VSnSe3Te (Cm)

VSnSe3Te was derived from VPtSe3Te (Cm; itself made from PtSe2 by substitution) by replacing Pt by Sn.

We optimised the atoms and lattice with plane-wave r2SCAN+D3(BJ) in VASP, keeping the symmetry. We then ran OFR2 (VASP) on the result. For comparison we relaxed it with rev-vdW-DF2 (VASP).

Computing times, on virtual CPUs of a shared Intel Xeon server
Method | k-points | One run
r2SCAN+D3(BJ) (VASP) | 10×7×10 | not given
r2SCAN+D3(BJ) (GPAW) | 10×7×10 | 22 min on 8 CPUs
rev-vdW-DF2 (VASP) | 10×7×10 | not given
OFR2 (VASP) | 10×7×10 | not given
HSE06+D3(BJ) (VASP) | 6×4×6 | not given
PBEsol+DMFT (w2dynamics) | 10×6×10 | not given
One run is the wall time to compute the 6-atom cell from scratch, at fixed geometry with those k-points, plus any analysis of its bands, orbitals and charges, which differs between methods. DMFT's k-points and times are for primitive cells, which can have fewer atoms, and one run covers its bands and all the iterations of its loop.

The cell's proportions changed by 23% as it relaxed. In a related crystal, the density of states at E_F still moved on a denser k-mesh. r2SCAN+D3(BJ) tends to overstate a metal's moments. OFR2 is an orbital-free form of r2SCAN, made for metals, which takes the density's Laplacian in place of the kinetic energy density. The density of states is a broadened average over interpolated bands, and can be 20% or more from the value at the Fermi level itself. The spins were started parallel, and another order may lie lower.

data_VSnSe3Te
_symmetry_space_group_name_H-M 'Cm'
_symmetry_Int_Tables_number 8
_cell_length_a 13.884
_cell_length_b 3.54
_cell_length_c 6.807
_cell_angle_alpha 90
_cell_angle_beta 114.27
_cell_angle_gamma 90
loop_
_atom_site_label
_atom_site_fract_x
_atom_site_fract_y
_atom_site_fract_z
V1 0.0062 0 0.995
Se1 0.6122 0 0.2599
Se2 0.3861 0 0.7431
Se3 0.1299 0 0.8035
Te1 0.8585 0 0.1761
Sn1 0.5071 0 0.5224

Property | Method and value
Formation energy (eV/atom) | r2SCAN+D3(BJ) gives −0.487, rev-vdW-DF2 gives −0.387
Spin moment per atom (μB) | r2SCAN+D3(BJ) gives 0.24, rev-vdW-DF2 gives 0.11, OFR2 gives 0.22
Volume per atom (Å³) | r2SCAN+D3(BJ) gives 25.42, rev-vdW-DF2 gives 25.05
Density of states at E_F (states/eV per atom) | r2SCAN+D3(BJ) gives 0.47, rev-vdW-DF2 gives 0.61, OFR2 gives 0.53

It has no band gap in r2SCAN+D3(BJ), and the states at the Fermi level are mainly V d and Se p. Dynamical mean-field theory (PBEsol+DMFT in w2dynamics; U = 4.9 eV and J = 0.64 eV on V d; a static U of 3 eV on Se p and 2 eV on Te p) describes the paramagnet at 600 K. Such results depend on U and J, and some true Mott insulators stay metals. The paramagnet is a metal whose quasiparticles are damped, so its mass enhancement is rough. It has a mass enhancement of 2.1 and unscreened d moments of up to 1.3 μB.